Relaxed structures: CaGeSi

Films of CaGeSi with (11-20) faces were cut to different thicknesses. Each has the bulk's composition, and bare surfaces. The in-plane lattice was held at the bulk's, and all atoms relaxed.

The (11-20) surface of CaGeSi (R3m), 5.9 Å film, relaxed in PBE:
9
Lattice="5.7416 0 0 -2.6806 6.2439 0 0 0 16.9231" pbc="T T F"
Ge 1.456 4.467 6.226
Ca 4.364 3.066 6.461
Si 1.367 2.218 7.191
Ge 3.148 1.074 8.462
Si 0.338 4.624 8.462
Ca -2.556 6.018 8.462
Si 1.367 2.218 9.732
Ca 4.364 3.066 10.462
Ge 1.456 4.467 10.697

The (11-20) surface of CaGeSi (R3m), 7.8 Å film, relaxed in PBE:
12
Lattice="5.7416 0 0 -2.6806 6.2439 0 0 0 18.8846" pbc="T T F"
Ge 1.602 4.483 6.282
Ca 4.304 3.062 6.537
Si 1.268 2.338 7.297
Si 0.24 4.783 8.368
Ge 3.004 1.091 8.484
Ca -2.575 6.097 8.477
Ca -1.235 2.975 10.408
Ge 1.664 4.213 10.401
Si 1.581 1.661 10.517
Si -0.072 5.46 11.588
Ca 2.964 6.184 12.347
Ge 2.942 1.361 12.603

The (11-20) surface of CaGeSi (R3m), 9.8 Å film, relaxed in PBE:
15
Lattice="5.7416 0 0 -2.6806 6.2439 0 0 0 20.8462" pbc="T T F"
Ge 1.552 4.486 6.295
Ca 4.288 3.079 6.579
Si 1.241 2.415 7.462
Si 0.212 4.8 8.401
Ca -2.6 6.127 8.438
Ge 3.031 1.079 8.487
Si 1.543 1.801 10.423
Ca -1.21 2.971 10.423
Ge 1.627 4.329 10.423
Ge 3.031 1.079 12.359
Si 0.212 4.8 12.445
Ca -2.6 6.127 12.408
Si 1.241 2.415 13.384
Ca 4.288 3.079 14.267
Ge 1.552 4.486 14.551

The (11-20) surface of CaGeSi (R3m), 11.8 Å film, relaxed in PBE:
18
Lattice="5.7416 0 0 -2.6806 6.2439 0 0 0 22.8077" pbc="T T F"
Ge 1.553 4.499 6.316
Ca 4.267 3.091 6.575
Si 1.221 2.399 7.412
Si 0.203 4.827 8.397
Ca -2.62 6.152 8.441
Ge 2.996 1.1 8.491
Si 1.552 1.812 10.412
Ca -1.237 3.019 10.38
Ge 1.628 4.319 10.409
Ge 2.968 1.197 12.399
Si 0.212 4.934 12.396
Ca -2.577 6.141 12.428
Ge 1.656 4.222 14.317
Si 1.543 1.705 14.41
Ca -1.279 3.03 14.367
Si -0.119 5.521 15.396
Ca 2.927 6.213 16.232
Ge 2.894 1.377 16.492
